Relaxed structures: GeAs2Te4

In GeAs2Te4, every Ge atom was replaced by Sn or Pb. Each began in the structure of GeAs2Te4, and the atoms and the lattice relaxed within its symmetry.

GeAs2Te4 (R-3m), relaxed in LDA (VASP):
{"group": "R-3m", "cell": {"a": 4.06, "c": 38.709}, "sites": [["As", "6c", 0, 0, 0.4247], ["Ge", "3a", 0, 0, 0], ["Te", "6c", 0, 0, 0.1317], ["Te", "6c", 0, 0, 0.2888]]}

GeAs2Te4 (R-3m), relaxed in optB88-vdW (CP2K):
{"group": "R-3m", "cell": {"a": 4.192, "c": 40.784}, "sites": [["As", "6c", 0, 0, 0.424], ["Ge", "3a", 0, 0, 0], ["Te", "6c", 0, 0, 0.1294], ["Te", "6c", 0, 0, 0.2892]]}

SnAs2Te4 (R-3m), relaxed in rVV10 (our DFT code):
{"group": "R-3m", "cell": {"a": 4.274, "c": 40.671}, "sites": [["As", "6c", 0, 0, 0.4282], ["Sn", "3a", 0, 0, 0], ["Te", "6c", 0, 0, 0.1326], ["Te", "6c", 0, 0, 0.2843]]}

SnAs2Te4 (R-3m), relaxed in LDA (VASP):
{"group": "R-3m", "cell": {"a": 4.139, "c": 39.042}, "sites": [["As", "6c", 0, 0, 0.4283], ["Sn", "3a", 0, 0, 0], ["Te", "6c", 0, 0, 0.1338], ["Te", "6c", 0, 0, 0.2838]]}

SnAs2Te4 (R-3m), relaxed in optB88-vdW (CP2K):
{"group": "R-3m", "cell": {"a": 4.275, "c": 41.143}, "sites": [["As", "6c", 0, 0, 0.4275], ["Sn", "3a", 0, 0, 0], ["Te", "6c", 0, 0, 0.1316], ["Te", "6c", 0, 0, 0.2844]]}

PbAs2Te4 (R-3m), relaxed in rVV10 (our DFT code):
{"group": "R-3m", "cell": {"a": 4.295, "c": 40.964}, "sites": [["As", "6c", 0, 0, 0.4296], ["Pb", "3a", 0, 0, 0], ["Te", "6c", 0, 0, 0.1334], ["Te", "6c", 0, 0, 0.2819]]}

PbAs2Te4 (R-3m), relaxed in LDA (VASP):
{"group": "R-3m", "cell": {"a": 4.159, "c": 39.417}, "sites": [["As", "6c", 0, 0, 0.4299], ["Pb", "3a", 0, 0, 0], ["Te", "6c", 0, 0, 0.1347], ["Te", "6c", 0, 0, 0.281]]}

PbAs2Te4 (R-3m), relaxed in optB88-vdW (CP2K):
{"group": "R-3m", "cell": {"a": 4.3, "c": 41.432}, "sites": [["As", "6c", 0, 0, 0.429], ["Pb", "3a", 0, 0, 0], ["Te", "6c", 0, 0, 0.1325], ["Te", "6c", 0, 0, 0.2819]]}

PbAs2Te4 (R-3m), held on the lattice of GeAs2Te4, relaxed in r2SCAN+rVV10 (our DFT code) (doubtful):
{"group": "R-3m", "cell": {"a": 4.083, "c": 40.405}, "sites": [["As", "6c", 0, 0, 0.429], ["Pb", "3a", 0, 0, 0], ["Te", "6c", 0, 0, 0.1334], ["Te", "6c", 0, 0, 0.2818]]}

PbAs2Te4 (R-3m), held on the lattice of GeAs2Te4, relaxed in rVV10 (our DFT code):
{"group": "R-3m", "cell": {"a": 4.197, "c": 40.276}, "sites": [["As", "6c", 0, 0, 0.4302], ["Pb", "3a", 0, 0, 0], ["Te", "6c", 0, 0, 0.1351], ["Te", "6c", 0, 0, 0.2814]]}

PbAs2Te4 (R-3m), held on the lattice of GeAs2Te4, relaxed in LDA (VASP):
{"group": "R-3m", "cell": {"a": 4.06, "c": 38.719}, "sites": [["As", "6c", 0, 0, 0.4305], ["Pb", "3a", 0, 0, 0], ["Te", "6c", 0, 0, 0.1363], ["Te", "6c", 0, 0, 0.2806]]}

PbAs2Te4 (R-3m), held on the lattice of GeAs2Te4, relaxed in optB88-vdW (CP2K):
{"group": "R-3m", "cell": {"a": 4.193, "c": 40.763}, "sites": [["As", "6c", 0, 0, 0.4299], ["Pb", "3a", 0, 0, 0], ["Te", "6c", 0, 0, 0.1345], ["Te", "6c", 0, 0, 0.2813]]}
